Relaxed structures: TiNbN2

One point defect at a time was put into TiNbN2: Ti vacancy (site 1 of 2); Nb vacancy (site 1 of 2). The perfect cell has 24 atoms. Its lattice was held, and the atoms relaxed.

TiNbN2 (P2/m), relaxed in r2SCAN (VASP):
{"group": "P2/m", "cell": {"a": 4.333, "b": 4.334, "c": 6.845, "beta": 108.45}, "sites": [["N", "1a", 0, 0, 0], ["N", "1e", 0.5, 0.5, 0], ["N", "2m", 0.3284, 0, 0.657], ["N", "2n", 0.16, 0.5, 0.3206], ["Nb", "1d", 0.5, 0, 0], ["Nb", "2n", 0.3284, 0.5, 0.6563], ["Ti", "1b", 0, 0.5, 0], ["Ti", "2m", 0.1625, 0, 0.3247]]}

TiNbN2 (P2/m), relaxed in PBEsol (VASP):
{"group": "P2/m", "cell": {"a": 4.301, "b": 4.303, "c": 6.789, "beta": 108.47}, "sites": [["N", "1a", 0, 0, 0], ["N", "1e", 0.5, 0.5, 0], ["N", "2m", 0.3289, 0, 0.6573], ["N", "2n", 0.1616, 0.5, 0.3224], ["Nb", "1d", 0.5, 0, 0], ["Nb", "2n", 0.3289, 0.5, 0.6588], ["Ti", "1b", 0, 0.5, 0], ["Ti", "2m", 0.1623, 0, 0.3253]]}

A neutral Ti vacancy (site 1 of 2) in TiNbN2 (P2/m), 24-atom cell, relaxed in r2SCAN (VASP):
23
Lattice="4.333 0 4.3342 -4.333 0 4.3342 2.1665 -6.4928 0" pbc="T T T"
Ti 2.164 -6.401 2.081
Nb 2.168 -2.267 2.126
N 2.166 -4.387 2.19
Nb 0 -4.298 2.18
N 0.002 -2.087 2.166
N 2.164 -0.012 2.163
N 2.164 -6.472 4.334
Nb 4.364 -6.484 4.334
Nb -0.035 -6.416 4.334
Ti 2.165 -4.346 4.334
N 4.285 -4.319 4.334
N 0.045 -4.239 4.334
N -2.171 -2.161 4.334
N 2.181 -2.22 4.334
Ti 4.423 -2.245 4.334
Ti -0.077 -2.148 4.334
N 4.327 -0.066 4.334
N 2.166 -4.387 6.479
Nb 0 -4.298 6.488
Nb 2.168 -2.267 6.542
N 0.002 -2.087 6.503
N 2.164 -0.012 6.505
Ti 2.164 -6.401 6.587

A neutral Ti vacancy (site 1 of 2) in TiNbN2 (P2/m), 24-atom cell, relaxed in PBEsol (VASP):
23
Lattice="4.3013 0 4.3026 -4.3013 0 4.3026 2.1506 -6.4394 0" pbc="T T T"
Ti 2.149 -6.357 2.085
Nb 2.151 -2.233 2.109
N 0.002 -2.077 2.149
N 2.149 -0.01 2.149
Nb 0 -4.267 2.161
N 2.15 -4.343 2.163
Nb -0.038 -6.375 4.303
N 2.147 -6.417 4.303
Nb 4.333 -6.437 4.303
Ti 2.15 -4.31 4.303
N 4.266 -4.284 4.303
N 0.035 -4.214 4.303
N -2.154 -2.159 4.303
N 2.163 -2.205 4.303
Ti 4.376 -2.215 4.303
Ti -0.065 -2.127 4.303
N 4.296 -0.048 4.303
Nb 0 -4.267 6.444
N 2.15 -4.343 6.442
Ti 2.149 -6.357 6.521
Nb 2.151 -2.233 6.496
N 0.002 -2.077 6.457
N 2.149 -0.01 6.457

A neutral Nb vacancy (site 1 of 2) in TiNbN2 (P2/m), 24-atom cell, relaxed in r2SCAN (VASP):
23
Lattice="4.333 0 4.3342 -4.333 0 4.3342 2.1665 -6.4928 0" pbc="T T T"
Ti 2.237 -6.402 2.167
N 2.189 -4.425 2.167
Nb 0.004 -4.301 2.167
Nb 2.147 -2.311 2.167
N 0.002 -2.097 2.167
N 2.174 -0.066 2.167
Ti 4.333 -2.292 4.25
Nb -0.001 -6.36 4.347
Nb 4.332 -6.36 4.322
Ti -2.166 -4.345 4.342
Ti 2.167 -4.345 4.327
N 4.332 -4.277 4.306
N -2.165 -2.184 4.338
N 2.168 -2.184 4.33
N -0.001 -0.012 4.339
N 4.332 -0.012 4.329
N -0.001 -4.277 4.362
Ti 0 -2.292 4.419
Ti 2.091 -6.367 6.501
N 2.149 -4.366 6.501
Nb 2.185 -2.284 6.501
N 0.002 -2.06 6.501
N 2.154 -0.021 6.501

A neutral Nb vacancy (site 1 of 2) in TiNbN2 (P2/m), 24-atom cell, relaxed in PBEsol (VASP):
23
Lattice="4.3013 0 4.3026 -4.3013 0 4.3026 2.1506 -6.4394 0" pbc="T T T"
Ti 2.197 -6.357 2.151
N 2.182 -4.375 2.151
Nb -0.001 -4.288 2.151
Nb 2.169 -2.278 2.151
N 0.006 -2.098 2.151
N 2.157 -0.048 2.151
Ti 4.301 -2.266 4.243
Nb -0.001 -6.322 4.335
Nb 4.301 -6.322 4.27
Ti -2.151 -4.303 4.31
Ti 2.151 -4.303 4.295
N 0 -4.248 4.339
N 4.301 -4.248 4.266
N -2.149 -2.163 4.306
N 2.152 -2.163 4.299
N -0.001 -0.013 4.306
N 4.3 -0.013 4.299
Ti 0 -2.266 4.362
Ti 2.101 -6.314 6.454
N 2.118 -4.316 6.454
Nb 2.136 -2.246 6.454
N -0.001 -2.06 6.454
N 2.139 -0.023 6.454
